Relaxed structures: WMo

In WMo, every Mo atom was replaced by Si, Nb or Re. Each began in the structure of WMo, and the atoms and the lattice relaxed within its symmetry.

WMo (Pm-3m), relaxed in optB86b-vdW (VASP):
{"group": "Pm-3m", "cell": {"a": 3.159}, "sites": [["Mo", "1a", 0, 0, 0], ["W", "1b", 0.5, 0.5, 0.5]]}

WMo (Pm-3m), relaxed in PW91 (SIESTA):
{"group": "Pm-3m", "cell": {"a": 3.178}, "sites": [["Mo", "1a", 0, 0, 0], ["W", "1b", 0.5, 0.5, 0.5]]}

WSi (Pm-3m), unstable to distortion according to a learned potential, relaxed in PW91 (SIESTA):
{"group": "Pm-3m", "cell": {"a": 3.066}, "sites": [["Si", "1a", 0, 0, 0], ["W", "1b", 0.5, 0.5, 0.5]]}

WNb (Pm-3m), relaxed in PW91 (SIESTA):
{"group": "Pm-3m", "cell": {"a": 3.245}, "sites": [["Nb", "1a", 0, 0, 0], ["W", "1b", 0.5, 0.5, 0.5]]}

WRe (Pm-3m), relaxed in optB86b-vdW (VASP):
{"group": "Pm-3m", "cell": {"a": 3.137}, "sites": [["Re", "1a", 0, 0, 0], ["W", "1b", 0.5, 0.5, 0.5]]}

WRe (Pm-3m), relaxed in PW91 (SIESTA):
{"group": "Pm-3m", "cell": {"a": 3.154}, "sites": [["Re", "1a", 0, 0, 0], ["W", "1b", 0.5, 0.5, 0.5]]}

WNb (Pm-3m), held on the lattice of WMo, relaxed in PW91 (SIESTA):
{"group": "Pm-3m", "cell": {"a": 3.178}, "sites": [["Nb", "1a", 0, 0, 0], ["W", "1b", 0.5, 0.5, 0.5]]}
